Computed properties of Bi2Sb4Te9 (C2/m)

The starting structure is that of Sb2Te3 (R-3m), with 1/3 of the Sb replaced by Bi in one ordered arrangement.

How was it computed?
The geometry is from PBE+D3(BJ) (420 eV cutoff) under symmetry constraints. Single-point runs followed with r2SCAN+D4. Values from the machine-learned potential PET-OMat-S+D3(BJ) follow a separate relaxation.

Computing times, on virtual CPUs of a shared Intel Xeon (Granite Rapids) server
Method | k-points | One run
PBE+D3(BJ) | 6×6×6 | 81 s on 12 CPUs
r2SCAN+D4 | 6×6×6 | 2.8 min on 4 CPUs
PET-OMat-S+D3(BJ) | n/a | under 1 s on 1 CPU
One run is the wall time to compute the 15-atom cell from scratch, at fixed geometry with those k-points, plus any analysis of its bands, orbitals and charges, which differs between methods.

Spin-orbit coupling is left out of the properties listed below, though the crystal holds Bi and Te.

Where are the atoms?
data_Bi2Sb4Te9
_symmetry_space_group_name_H-M 'C2/m'
_symmetry_Int_Tables_number 12
_cell_length_a 20.167
_cell_length_b 4.309
_cell_length_c 14.128
_cell_angle_alpha 90
_cell_angle_beta 128.07
_cell_angle_gamma 90
loop_
_atom_site_label
_atom_site_fract_x
_atom_site_fract_y
_atom_site_fract_z
Sb1 0.0332 0 0.8705
Sb2 0.6987 0 0.198
Te1 0.1144 0 0.6034
Te2 0.1658 0 0.3291
Te3 0.2185 0 0.0691
Te4 0.4439 0 0.2552
Te5 0 0.5 0
Bi1 0.3659 0 0.5328

What does the calculation predict?
Property | Method and value
Band gap (eV) | PBE+D3(BJ) gives 0.05, r2SCAN+D4 gives 0.22
Formation energy (eV/atom) | PBE+D3(BJ) gives −0.160, PET-OMat-S+D3(BJ) gives −0.159
Volume per atom (Å³) | PBE+D3(BJ) gives 32.22, PET-OMat-S+D3(BJ) gives 32.67
Bulk modulus (GPa) | PET-OMat-S+D3(BJ) gives 34

The PBE+D3(BJ) gap is so narrow that the bands may be crossed or inverted.

What is known of its stability?
At 0 K, PET-OMat-S+D3(BJ) finds no imaginary vibration in a supercell of 60 atoms.